Relaxed structures: TiVAs

Films of TiVAs with (100) faces were cut to different thicknesses. Each has the bulk's composition, and bare surfaces. Indices refer to the conventional cell of the ordered crystal (P4/nmm). The in-plane lattice was held at the bulk's, and all atoms relaxed.

TiVAs (P4/nmm), relaxed in r2SCAN+D3(BJ)+SOC:
{"group": "P4/nmm", "origin": 2, "cell": {"a": 3.557, "c": 6.861}, "sites": [["As", "2c", 0.25, 0.25, 0.2667], ["Ti", "2c", 0.25, 0.25, 0.6418], ["V", "2a", 0.25, 0.75, 0]]}

The (100) surface of TiVAs (P4/nmm), 5.3 Å film, relaxed in r2SCAN:
9
Lattice="3.5824 0 0 0 6.9011 0 0 0 16.5494" pbc="T T F"
As 0 1.844 6.396
Ti 0 4.471 6.615
V 1.791 6.87 6.566
V 0 0 8.275
Ti 1.791 2.469 8.275
As 1.791 5.043 8.275
Ti 0 4.471 9.935
V 1.791 6.87 9.984
As 0 1.844 10.153

The (100) surface of TiVAs (P4/nmm), 5.3 Å film, relaxed in PBEsol:
9
Lattice="3.5494 0 0 0 6.8642 0 0 0 16.5494" pbc="T T F"
As 0 1.831 6.401
Ti 0 4.443 6.634
V 1.775 6.837 6.588
V 0 0.009 8.275
Ti 1.775 2.455 8.275
As 1.775 5.013 8.275
Ti 0 4.443 9.916
V 1.775 6.837 9.962
As 0 1.831 10.149

The (100) surface of TiVAs (P4/nmm), 5.3 Å film, relaxed in r2SCAN+D3(BJ)+SOC:
9
Lattice="3.5575 0 0 0 6.8609 0 0 0 16.5494" pbc="T T F"
As 0 1.833 6.391
V 1.779 6.819 6.544
Ti 0 4.45 6.605
V 0 0.005 8.275
Ti 1.779 2.456 8.275
As 1.779 5.017 8.275
Ti 0 4.45 9.944
V 1.779 6.819 10.006
As 0 1.833 10.158

The (100) surface of TiVAs (P4/nmm), 7.1 Å film, relaxed in r2SCAN:
12
Lattice="3.5824 0 0 0 6.9011 0 0 0 18.3241" pbc="T T F"
As 0 1.8 6.332
V 1.791 6.837 6.575
Ti 0 4.37 6.689
Ti 1.791 2.449 8.193
V 0 6.874 8.222
As 1.791 5.04 8.342
As 0 1.861 9.982
V 1.791 0.027 10.103
Ti 0 4.452 10.132
Ti 1.791 2.531 11.635
V 0 0.064 11.749
As 1.791 5.101 11.992

The (100) surface of TiVAs (P4/nmm), 7.1 Å film, relaxed in PBEsol:
12
Lattice="3.5494 0 0 0 6.8642 0 0 0 18.3241" pbc="T T F"
As 0 1.76 6.344
V 1.775 6.776 6.59
Ti 0 4.332 6.721
Ti 1.775 2.421 8.195
V 0 6.834 8.243
As 1.775 5.005 8.348
As 0 1.86 9.976
V 1.775 0.03 10.081
Ti 0 4.443 10.129
Ti 1.775 2.532 11.603
V 0 0.088 11.734
As 1.775 5.104 11.98

The (100) surface of TiVAs (P4/nmm), 7.1 Å film, relaxed in r2SCAN+D3(BJ)+SOC:
12
Lattice="3.5575 0 0 0 6.8609 0 0 0 18.3241" pbc="T T F"
As 0 1.788 6.328
V 1.779 6.782 6.55
Ti 0 4.35 6.68
Ti 1.779 2.434 8.195
V 0 6.838 8.214
As 1.779 5.012 8.344
As 0 1.849 9.98
V 1.779 0.023 10.11
Ti 0 4.427 10.129
Ti 1.779 2.511 11.645
V 0 0.079 11.774
As 1.779 5.073 11.996

The (100) surface of TiVAs (P4/nmm), 8.9 Å film, relaxed in r2SCAN+D3(BJ)+SOC:
15
Lattice="3.5575 0 0 0 6.8609 0 0 0 20.0989" pbc="T T F"
As 0 1.824 6.361
V 1.779 6.81 6.525
Ti 0 4.399 6.652
V 0 0.014 8.222
Ti 1.779 2.465 8.233
As 1.779 5.046 8.3
V 1.779 0.027 10.049
As 0 1.839 10.049
Ti 0 4.425 10.049
As 1.779 5.046 11.798
V 0 0.014 11.876
Ti 1.779 2.465 11.865
Ti 0 4.399 13.447
V 1.779 6.81 13.574
As 0 1.824 13.738

The (100) surface of TiVAs (P4/nmm), 10.6 Å film, relaxed in r2SCAN:
18
Lattice="3.5824 0 0 0 6.9011 0 0 0 21.8736" pbc="T T F"
As 0 1.802 6.351
V 1.791 6.823 6.539
Ti 0 4.389 6.66
Ti 1.791 2.453 8.213
V 0 6.873 8.205
As 1.791 5.04 8.308
As 0 1.826 10.01
Ti 0 4.427 10.071
V 1.791 6.898 10.06
V 0 0.003 11.813
Ti 1.791 2.474 11.802
As 1.791 5.076 11.863
As 0 1.861 13.565
V 1.791 0.028 13.668
Ti 0 4.448 13.661
Ti 1.791 2.513 15.214
V 0 0.078 15.335
As 1.791 5.099 15.523

The (100) surface of TiVAs (P4/nmm), 10.6 Å film, relaxed in PBEsol:
18
Lattice="3.5494 0 0 0 6.8642 0 0 0 21.8736" pbc="T T F"
As 0 1.766 6.375
V 1.775 6.764 6.576
Ti 0 4.348 6.704
Ti 1.775 2.42 8.229
V 0 6.829 8.238
As 1.775 4.997 8.331
As 0 1.813 10.017
Ti 0 4.402 10.091
V 1.775 6.857 10.06
V 0 0.007 11.814
Ti 1.775 2.462 11.783
As 1.775 5.052 11.857
As 0 1.867 13.543
V 1.775 0.035 13.636
Ti 0 4.444 13.644
Ti 1.775 2.517 15.17
V 0 0.1 15.298
As 1.775 5.098 15.499

The (100) surface of TiVAs (P4/nmm), 10.6 Å film, relaxed in r2SCAN+D3(BJ)+SOC:
18
Lattice="3.5575 0 0 0 6.8609 0 0 0 21.8736" pbc="T T F"
As 0 1.794 6.356
V 1.779 6.772 6.524
Ti 0 4.372 6.655
Ti 1.779 2.44 8.225
V 0 6.838 8.207
As 1.779 5.012 8.313
As 0 1.817 10.015
Ti 0 4.401 10.071
V 1.779 6.857 10.061
V 0 0.004 11.813
Ti 1.779 2.46 11.802
As 1.779 5.044 11.859
As 0 1.849 13.56
Ti 0 4.421 13.649
V 1.779 0.023 13.666
Ti 1.779 2.488 15.219
V 0 0.089 15.35
As 1.779 5.067 15.518
